Relaxed structures: NiBi2

Hydrostatic pressure was applied to NiBi2. The atoms and the lattice relaxed at each pressure.

NiBi2 (C2/m), relaxed in SG4 (VASP):
{"group": "C2/m", "cell": {"a": 12.732, "b": 4.019, "c": 5.439, "beta": 100.65}, "sites": [["Bi", "4i", 0.084, 0.5, 0.3007], ["Bi", "4i", 0.1586, 0, 0.8204], ["Ni", "4i", 0.2298, 0, 0.3502]]}

NiBi2 (C2/m), relaxed in r2SCAN+rVV10 (our DFT code):
{"group": "C2/m", "cell": {"a": 12.861, "b": 4.038, "c": 5.51, "beta": 100.48}, "sites": [["Bi", "4i", 0.0873, 0.5, 0.3065], ["Bi", "4i", 0.1615, 0, 0.8194], ["Ni", "4i", 0.2301, 0, 0.3493]]}

NiBi2 (C2/m), relaxed in HSEsol (our DFT code):
{"group": "C2/m", "cell": {"a": 12.712, "b": 4.009, "c": 5.44, "beta": 101.07}, "sites": [["Bi", "4i", 0.0861, 0.5, 0.3035], ["Bi", "4i", 0.1613, 0, 0.8158], ["Ni", "4i", 0.2295, 0, 0.3476]]}

NiBi2 (C2/m), relaxed in WC (SIESTA):
{"group": "C2/m", "cell": {"a": 12.838, "b": 4.035, "c": 5.477, "beta": 100.79}, "sites": [["Bi", "4i", 0.083, 0.5, 0.2994], ["Bi", "4i", 0.1585, 0, 0.8215], ["Ni", "4i", 0.2297, 0, 0.3525]]}

NiBi2 (C2/m), at 0.5 GPa, relaxed in r2SCAN (our DFT code):
{"group": "C2/m", "cell": {"a": 12.955, "b": 4.051, "c": 5.541, "beta": 100.28}, "sites": [["Bi", "4i", 0.0888, 0.5, 0.309], ["Bi", "4i", 0.1626, 0, 0.8196], ["Ni", "4i", 0.2304, 0, 0.3501]]}

NiBi2 (C2/m), at 0.5 GPa, relaxed in PBEsol (our DFT code):
{"group": "C2/m", "cell": {"a": 12.74, "b": 4.017, "c": 5.446, "beta": 100.65}, "sites": [["Bi", "4i", 0.0847, 0.5, 0.3016], ["Bi", "4i", 0.1592, 0, 0.8202], ["Ni", "4i", 0.2299, 0, 0.35]]}

NiBi2 (C2/m), at 0.5 GPa, relaxed in SG4 (VASP):
{"group": "C2/m", "cell": {"a": 12.689, "b": 4.009, "c": 5.429, "beta": 100.68}, "sites": [["Bi", "4i", 0.0835, 0.5, 0.3], ["Bi", "4i", 0.1582, 0, 0.8205], ["Ni", "4i", 0.2297, 0, 0.3499]]}

NiBi2 (C2/m), at 0.5 GPa, relaxed in HSEsol (our DFT code):
{"group": "C2/m", "cell": {"a": 12.662, "b": 4.001, "c": 5.427, "beta": 101.09}, "sites": [["Bi", "4i", 0.0854, 0.5, 0.3028], ["Bi", "4i", 0.1609, 0, 0.8161], ["Ni", "4i", 0.2293, 0, 0.3471]]}

NiBi2 (C2/m), at 0.5 GPa, relaxed in WC (SIESTA):
{"group": "C2/m", "cell": {"a": 12.8, "b": 4.024, "c": 5.467, "beta": 100.82}, "sites": [["Bi", "4i", 0.0824, 0.5, 0.2987], ["Bi", "4i", 0.1582, 0, 0.8216], ["Ni", "4i", 0.2296, 0, 0.3525]]}

NiBi2 (C2/m), at 1 GPa, relaxed in r2SCAN (our DFT code):
{"group": "C2/m", "cell": {"a": 12.895, "b": 4.043, "c": 5.522, "beta": 100.44}, "sites": [["Bi", "4i", 0.0877, 0.5, 0.3076], ["Bi", "4i", 0.162, 0, 0.8195], ["Ni", "4i", 0.2301, 0, 0.3496]]}

NiBi2 (C2/m), at 1 GPa, relaxed in PBEsol (our DFT code):
{"group": "C2/m", "cell": {"a": 12.698, "b": 4.008, "c": 5.434, "beta": 100.68}, "sites": [["Bi", "4i", 0.0841, 0.5, 0.3009], ["Bi", "4i", 0.1587, 0, 0.8203], ["Ni", "4i", 0.2298, 0, 0.3497]]}

NiBi2 (C2/m), at 1 GPa, relaxed in SG4 (VASP):
{"group": "C2/m", "cell": {"a": 12.649, "b": 4.0, "c": 5.418, "beta": 100.7}, "sites": [["Bi", "4i", 0.083, 0.5, 0.2994], ["Bi", "4i", 0.1578, 0, 0.8207], ["Ni", "4i", 0.2297, 0, 0.3496]]}

NiBi2 (C2/m), at 1 GPa, relaxed in HSEsol (our DFT code):
{"group": "C2/m", "cell": {"a": 12.615, "b": 3.992, "c": 5.417, "beta": 101.11}, "sites": [["Bi", "4i", 0.0847, 0.5, 0.3021], ["Bi", "4i", 0.1605, 0, 0.8164], ["Ni", "4i", 0.2292, 0, 0.3468]]}

NiBi2 (C2/m), at 1 GPa, relaxed in WC (SIESTA):
{"group": "C2/m", "cell": {"a": 12.762, "b": 4.015, "c": 5.457, "beta": 100.86}, "sites": [["Bi", "4i", 0.0819, 0.5, 0.2981], ["Bi", "4i", 0.1578, 0, 0.8217], ["Ni", "4i", 0.2295, 0, 0.3523]]}

NiBi2 (C2/m), at 1.5 GPa, relaxed in r2SCAN (our DFT code):
{"group": "C2/m", "cell": {"a": 12.842, "b": 4.035, "c": 5.506, "beta": 100.56}, "sites": [["Bi", "4i", 0.0868, 0.5, 0.3064], ["Bi", "4i", 0.1616, 0, 0.8194], ["Ni", "4i", 0.2299, 0, 0.3492]]}

NiBi2 (C2/m), at 1.5 GPa, relaxed in PBEsol (our DFT code):
{"group": "C2/m", "cell": {"a": 12.657, "b": 3.999, "c": 5.423, "beta": 100.7}, "sites": [["Bi", "4i", 0.0836, 0.5, 0.3003], ["Bi", "4i", 0.1583, 0, 0.8204], ["Ni", "4i", 0.2297, 0, 0.3494]]}

NiBi2 (C2/m), at 1.5 GPa, relaxed in SG4 (VASP):
{"group": "C2/m", "cell": {"a": 12.612, "b": 3.991, "c": 5.409, "beta": 100.72}, "sites": [["Bi", "4i", 0.0825, 0.5, 0.2988], ["Bi", "4i", 0.1574, 0, 0.8208], ["Ni", "4i", 0.2296, 0, 0.3494]]}

NiBi2 (C2/m), at 1.5 GPa, relaxed in r2SCAN+rVV10 (our DFT code):
{"group": "C2/m", "cell": {"a": 12.717, "b": 4.013, "c": 5.468, "beta": 100.73}, "sites": [["Bi", "4i", 0.085, 0.5, 0.3036], ["Bi", "4i", 0.1602, 0, 0.8195], ["Ni", "4i", 0.2295, 0, 0.3481]]}

NiBi2 (C2/m), at 1.5 GPa, relaxed in HSEsol (our DFT code):
{"group": "C2/m", "cell": {"a": 12.573, "b": 3.983, "c": 5.407, "beta": 101.14}, "sites": [["Bi", "4i", 0.0841, 0.5, 0.3015], ["Bi", "4i", 0.1602, 0, 0.8167], ["Ni", "4i", 0.229, 0, 0.3465]]}

NiBi2 (C2/m), at 1.5 GPa, relaxed in HSE06 (our DFT code):
{"group": "C2/m", "cell": {"a": 12.72, "b": 4.03, "c": 5.463, "beta": 101.22}, "sites": [["Bi", "4i", 0.0848, 0.5, 0.3022], ["Bi", "4i", 0.1608, 0, 0.8159], ["Ni", "4i", 0.229, 0, 0.3463]]}

NiBi2 (C2/m), at 1.5 GPa, relaxed in WC (SIESTA):
{"group": "C2/m", "cell": {"a": 12.726, "b": 4.005, "c": 5.449, "beta": 100.89}, "sites": [["Bi", "4i", 0.0815, 0.5, 0.2976], ["Bi", "4i", 0.1575, 0, 0.8217], ["Ni", "4i", 0.2294, 0, 0.3521]]}
